Relaxed structures: HfTa2TiSi4

In HfTa2TiSi4 at 10 GPa, every Ta atom was replaced by V, Nb or W. Each began in the structure of HfTa2TiSi4, and the atoms and the lattice relaxed at 10 GPa within its symmetry.

HfV2TiSi4 (Pmm2), at 10 GPa, relaxed in PBEsol (Quantum ESPRESSO):
{"group": "Pmm2", "cell": {"a": 3.423, "b": 7.518, "c": 4.128}, "sites": [["Hf", "1a", 0, 0, 0.0507], ["Si", "2g", 0, 0.2565, 0.5507], ["Si", "2h", 0.5, 0.2618, 0.0509], ["Ti", "1b", 0, 0.5, 0.0507], ["V", "1c", 0.5, 0, 0.5507], ["V", "1d", 0.5, 0.5, 0.5507]]}

HfNb2TiSi4 (Pmmm), at 10 GPa, relaxed in PBEsol (Quantum ESPRESSO):
{"group": "Pmmm", "cell": {"a": 3.545, "b": 4.407, "c": 7.484}, "sites": [["Hf", "1e", 0, 0.5, 0], ["Nb", "1b", 0.5, 0, 0], ["Nb", "1d", 0.5, 0, 0.5], ["Si", "2q", 0, 0, 0.2538], ["Si", "2t", 0.5, 0.5, 0.2613], ["Ti", "1g", 0, 0.5, 0.5]]}

HfW2TiSi4 (Pmm2), at 10 GPa, relaxed in PBEsol (Quantum ESPRESSO):
{"group": "Pmm2", "cell": {"a": 3.039, "b": 8.017, "c": 4.709}, "sites": [["Hf", "1a", 0, 0, 0.1224], ["Si", "2g", 0, 0.253, 0.4899], ["Si", "2h", 0.5, 0.2587, 0.9666], ["Ti", "1b", 0, 0.5, 0.1265], ["W", "1c", 0.5, 0, 0.6232], ["W", "1d", 0.5, 0.5, 0.621]]}
